Computed properties of VTiTaO6 (P42nm)

The starting structure is a calculated one from the Alexandria database (agm005075015).

Method
The geometry is from r2SCAN (VASP, 520 eV cutoff) under symmetry constraints. Single-point runs followed with the hybrid HSE06 (VASP). Values from PBEsol (VASP) follow a separate relaxation.

Computing times, on virtual CPUs of a shared AMD EPYC server
Method | k-points | One run
r2SCAN (VASP) | 6×6×3 | 5.1 min on 6 CPUs
PBEsol (VASP) | 6×6×3 | 3.8 min on 4 CPUs
SCAN (VASP) | 6×6×3 | 8.3 min on 4 CPUs
HSE06 (VASP) | 4×4×2 | 53 min on 16 CPUs
One run is the wall time to compute the 18-atom cell from scratch, at fixed geometry with those k-points, plus any analysis of its bands, orbitals and charges, which differs between methods.

Bulk VTiTaO6 was computed with parallel spins. At its relaxed geometry under PBEsol, one antiparallel start ends about 60 meV per magnetic atom higher, and no other order was tried.

Structure
The crystal is tetragonal (P42nm). Its primitive cell in extended XYZ format, in Å:
18
Lattice="4.6575 0 0 0 4.6575 0 0 0 9.0197" pbc="T T T"
O 0.911 0.911 1.524
O 1.418 3.239 6.034
O 3.747 3.747 1.524
O 3.239 1.418 6.034
O 0.921 0.921 7.575
O 1.407 3.25 3.065
O 3.736 3.736 7.575
O 3.25 1.407 3.065
O 0.938 0.938 4.515
O 1.39 3.267 0.006
O 3.719 3.719 4.515
O 3.267 1.39 0.006
Ti 0 0 9.019
Ti 2.329 2.329 4.509
V 0 0 6.041
V 2.329 2.329 1.531
Ta 0 0 3.051
Ta 2.329 2.329 7.561

Properties
Method | Band gap (eV) | Formation energy (eV/atom) | Spin moment per atom (μB) | Volume per atom (Å³)
r2SCAN | 0.46 | −3.100 | 0.22 | 10.87
HSE06 | 2.50 | n/a | 0.22 | n/a
PBEsol | 0.00 | −2.843 | 0.22 | 10.69

In r2SCAN the valence edge is mainly V d; the conduction edge is mainly V d and Ti d. PBEsol+DMFT in the program w2dynamics has no result, as its self-consistent loop didn't settle.

Stability
At 0 K, the machine-learned potential PET-OMat-S finds a vibration that is very soft or unstable.